Trigonal NiCuAl4 from first principles

The starting structure is that of Al (Fm-3m), with 1/6 of the Al replaced by Cu and 1/6 of the Al replaced by Ni in one ordered arrangement.

Method
We optimised the atoms and lattice with plane-wave r2SCAN in VASP, keeping the symmetry. For comparison we relaxed it with the machine-learned potential PET-OMat-S.

Computing times, on virtual CPUs of a shared Intel Xeon server
Method | k-points | One run
r2SCAN (VASP) | 15×15×3 | not given
r2SCAN (GPAW) | 15×15×3 | 80 s on 6 CPUs
SCAN+rVV10 (VASP) | 15×15×3 | not given
TPSS (VASP) | 15×15×3 | not given
PET-OMat-S | n/a | under 1 s on 1 CPU
One run is the wall time to compute the 6-atom cell from scratch, at fixed geometry with those k-points, plus any analysis of its bands, orbitals and charges, which differs between methods.

The properties listed below are for a state with no moment on Ni. The density of states is a broadened average over interpolated bands, and can be 20% or more from the value at the Fermi level itself.

Structure
data_NiCuAl4
_symmetry_space_group_name_H-M 'P3m1'
_symmetry_Int_Tables_number 156
_cell_length_a 2.775
_cell_length_b 2.775
_cell_length_c 12.409
_cell_angle_alpha 90
_cell_angle_beta 90
_cell_angle_gamma 120
loop_
_atom_site_label
_atom_site_fract_x
_atom_site_fract_y
_atom_site_fract_z
Al1 0 0 0.9769
Al2 0.3333 0.6667 0.1625
Al3 0.6667 0.3333 0.3476
Al4 0.3333 0.6667 0.6758
Ni1 0.6667 0.3333 0.8273
Cu1 0 0 0.51

Stability
At 0 K, PET-OMat-S finds no imaginary vibration in a supercell of 24 atoms.

Properties
Formation energy (eV/atom): r2SCAN gives −0.186, PET-OMat-S gives −0.183
Volume per atom (Å³): r2SCAN gives 13.79, PET-OMat-S gives 14.16
Bulk modulus (GPa): PET-OMat-S gives 106
Density of states at E_F (states/eV per atom): r2SCAN gives 0.31

It has no band gap in r2SCAN.